Relaxed structures: Cd3SnSe4

In Cd3SnSe4, one Sn atom in 4 was replaced by Al, In or Pb. All runs used one cell of 32 atoms, in which the atoms and the lattice relaxed.

Al substituting for Sn in Cd3SnSe4 (I-42m), 1 in 4, relaxed in r2SCAN:
{"group": "I-4m2", "cell": {"a": 8.828, "c": 24.893}, "sites": [["Al", "2a", 0, 0, 0], ["Cd", "4e", 0, 0, 0.2585], ["Cd", "4f", 0, 0.5, 0.5002], ["Cd", "16j", 0.2398, 0.2435, 0.8774], ["Se", "8i", 0, 0.226, 0.8133], ["Se", "8i", 0, 0.2318, 0.0554], ["Se", "8i", 0, 0.243, 0.3223], ["Se", "8i", 0, 0.267, 0.5665], ["Sn", "2b", 0, 0, 0.5], ["Sn", "2c", 0, 0.5, 0.25], ["Sn", "2d", 0, 0.5, 0.75]]}

Al substituting for Sn in Cd3SnSe4 (I-42m), 1 in 4, relaxed in PBEsol:
{"group": "I-4m2", "cell": {"a": 8.748, "c": 24.724}, "sites": [["Al", "2a", 0, 0, 0], ["Cd", "4e", 0, 0, 0.2581], ["Cd", "4f", 0, 0.5, 0.5006], ["Cd", "16j", 0.2403, 0.2433, 0.8773], ["Se", "8i", 0, 0.2264, 0.8134], ["Se", "8i", 0, 0.2346, 0.0559], ["Se", "8i", 0, 0.2428, 0.3219], ["Se", "8i", 0, 0.2663, 0.5666], ["Sn", "2b", 0, 0, 0.5], ["Sn", "2c", 0, 0.5, 0.25], ["Sn", "2d", 0, 0.5, 0.75]]}

Al substituting for Sn in Cd3SnSe4 (I-42m), 1 in 4, relaxed in HSE06:
{"group": "I-4m2", "cell": {"a": 8.842, "c": 24.968}, "sites": [["Al", "2a", 0, 0, 0], ["Cd", "4e", 0, 0, 0.2575], ["Cd", "4f", 0, 0.5, 0.5009], ["Cd", "16j", 0.2406, 0.2437, 0.8773], ["Se", "8i", 0, 0.2271, 0.8137], ["Se", "8i", 0, 0.2324, 0.0555], ["Se", "8i", 0, 0.2423, 0.3217], ["Se", "8i", 0, 0.2663, 0.5665], ["Sn", "2b", 0, 0, 0.5], ["Sn", "2c", 0, 0.5, 0.25], ["Sn", "2d", 0, 0.5, 0.75]]}

In substituting for Sn in Cd3SnSe4 (I-42m), 1 in 4, relaxed in r2SCAN:
{"group": "I-4m2", "cell": {"a": 8.876, "c": 25.013}, "sites": [["Cd", "4e", 0, 0, 0.2525], ["Cd", "4f", 0, 0.5, 0.5007], ["Cd", "16j", 0.2471, 0.2474, 0.8759], ["In", "2a", 0, 0, 0], ["Se", "8i", 0, 0.2315, 0.8154], ["Se", "8i", 0, 0.2366, 0.318], ["Se", "8i", 0, 0.2555, 0.0618], ["Se", "8i", 0, 0.2658, 0.5664], ["Sn", "2b", 0, 0, 0.5], ["Sn", "2c", 0, 0.5, 0.25], ["Sn", "2d", 0, 0.5, 0.75]]}

In substituting for Sn in Cd3SnSe4 (I-42m), 1 in 4, relaxed in PBEsol:
{"group": "I-4m2", "cell": {"a": 8.796, "c": 24.829}, "sites": [["Cd", "4e", 0, 0, 0.2525], ["Cd", "4f", 0, 0.5, 0.5009], ["Cd", "16j", 0.247, 0.2473, 0.8759], ["In", "2a", 0, 0, 0], ["Se", "8i", 0, 0.2317, 0.8153], ["Se", "8i", 0, 0.2368, 0.318], ["Se", "8i", 0, 0.2556, 0.0619], ["Se", "8i", 0, 0.2655, 0.5664], ["Sn", "2b", 0, 0, 0.5], ["Sn", "2c", 0, 0.5, 0.25], ["Sn", "2d", 0, 0.5, 0.75]]}

In substituting for Sn in Cd3SnSe4 (I-42m), 1 in 4, relaxed in HSE06:
{"group": "I-4m2", "cell": {"a": 8.889, "c": 25.09}, "sites": [["Cd", "4e", 0, 0, 0.2522], ["Cd", "4f", 0, 0.5, 0.5008], ["Cd", "16j", 0.2473, 0.2476, 0.8759], ["In", "2a", 0, 0, 0], ["Se", "8i", 0, 0.232, 0.8155], ["Se", "8i", 0, 0.2366, 0.3178], ["Se", "8i", 0, 0.2554, 0.0619], ["Se", "8i", 0, 0.2656, 0.5664], ["Sn", "2b", 0, 0, 0.5], ["Sn", "2c", 0, 0.5, 0.25], ["Sn", "2d", 0, 0.5, 0.75]]}

Pb substituting for Sn in Cd3SnSe4 (I-42m), 1 in 4, relaxed in r2SCAN:
{"group": "I-4m2", "cell": {"a": 8.92, "c": 25.027}, "sites": [["Cd", "4e", 0, 0, 0.2494], ["Cd", "4f", 0, 0.5, 0.0001], ["Cd", "16j", 0.2492, 0.2493, 0.6253], ["Pb", "2a", 0, 0, 0], ["Se", "8i", 0, 0.2333, 0.3156], ["Se", "8i", 0, 0.2346, 0.8163], ["Se", "8i", 0, 0.266, 0.566], ["Se", "8i", 0, 0.2695, 0.0673], ["Sn", "2b", 0, 0, 0.5], ["Sn", "2c", 0, 0.5, 0.25], ["Sn", "2d", 0, 0.5, 0.75]]}

Pb substituting for Sn in Cd3SnSe4 (I-42m), 1 in 4, relaxed in PBEsol:
{"group": "I-4m2", "cell": {"a": 8.84, "c": 24.837}, "sites": [["Cd", "4e", 0, 0, 0.2494], ["Cd", "4f", 0, 0.5, 0], ["Cd", "16j", 0.2492, 0.2493, 0.6253], ["Pb", "2a", 0, 0, 0], ["Se", "8i", 0, 0.2336, 0.3156], ["Se", "8i", 0, 0.2349, 0.8162], ["Se", "8i", 0, 0.2658, 0.566], ["Se", "8i", 0, 0.2695, 0.0674], ["Sn", "2b", 0, 0, 0.5], ["Sn", "2c", 0, 0.5, 0.25], ["Sn", "2d", 0, 0.5, 0.75]]}

Pb substituting for Sn in Cd3SnSe4 (I-42m), 1 in 4, relaxed in HSE06:
{"group": "I-4m2", "cell": {"a": 8.93, "c": 25.115}, "sites": [["Cd", "4e", 0, 0, 0.2494], ["Cd", "4f", 0, 0.5, 0.0001], ["Cd", "16j", 0.2493, 0.2493, 0.6253], ["Pb", "2a", 0, 0, 0], ["Se", "8i", 0, 0.2336, 0.3156], ["Se", "8i", 0, 0.2347, 0.8162], ["Se", "8i", 0, 0.2658, 0.566], ["Se", "8i", 0, 0.2691, 0.0672], ["Sn", "2b", 0, 0, 0.5], ["Sn", "2c", 0, 0.5, 0.25], ["Sn", "2d", 0, 0.5, 0.75]]}
